Crystal record: ZrTiS2Se2 (Cm)

ZrTiS2Se2 was modelled from ZrSSe (Cmc21) by replacing 50% of the Zr by Ti in an ordered pattern.

Structure relaxed by r2SCAN+D3(BJ) in our DFT code. Also run on that structure: the hybrid HSE06+D3(BJ) (our DFT code) and MGGAC (VASP). Relaxed separately: rVV10 (our DFT code).

Computing times, on virtual CPUs of a shared AMD EPYC server
Method | k-points | One run
r2SCAN+D3(BJ) (our DFT code) | 8×8×8 | 2.2 min on 4 CPUs
r2SCAN+D3(BJ) (VASP) | 8×8×8 | not given
rVV10 (our DFT code) | 8×8×8 | 2.4 min on 2 CPUs
r2SCAN+D3(BJ)-ATM (our DFT code) | 8×8×8 | 2.2 min on 2 CPUs
MGGAC (VASP) | 8×8×8 | not given
HSE06+D3(BJ) (our DFT code) | 5×5×5 | 77 s on 6 CPUs
HISS (our DFT code) | 5×5×5 | 68 s on 6 CPUs
One run is the wall time to compute the 12-atom cell from scratch, at fixed geometry with those k-points, plus any analysis of its bands, orbitals and charges, which differs between methods.

The formation energy's elemental references include the S8 molecule. MGGAC is a meta-GGA whose exchange comes from a model hole and depends on the kinetic energy density alone.

Monoclinic, Cm (No. 8), with a = 24.873 Å, b = 3.609 Å, c = 6.248 Å, β = 104.5°
S 2a (0.1922, 0, 0.541), 2a (0.6949, 0, 0.013), 2a (0.9421, 0, 0.593), 2a (0.4449, 0, 0.127)
Se 2a (0.3167, 0, 0.306), 2a (0.8160, 0, 0.825), 2a (0.5657, 0, 0.557), 2a (0.0668, 0, 0.077)
Ti 2a (0.0009, 0, 0.333), 2a (0.2509, 0, 0.918)
Zr 2a (0.4985, 0, 0.832), 2a (0.7485, 0, 0.415)

Method | Band gap (eV) | Formation energy (eV/atom) | Volume per atom (Å³)
r2SCAN+D3(BJ) | 0.28 | −1.563 | 22.62
HSE06+D3(BJ) | 0.69 | n/a | n/a
rVV10 | 0.04 | −1.365 | 23.14
MGGAC | 0.55 | n/a | n/a

The hybrid HISS in our DFT code disagrees on the band gap, giving 1.02 eV. The tight-binding model GFN1-xTB has no result, as it relaxes the crystal to another structure.

At 0 K, rVV10 finds it unstable, with imaginary vibration at the zone centre (down to 68i cm⁻¹).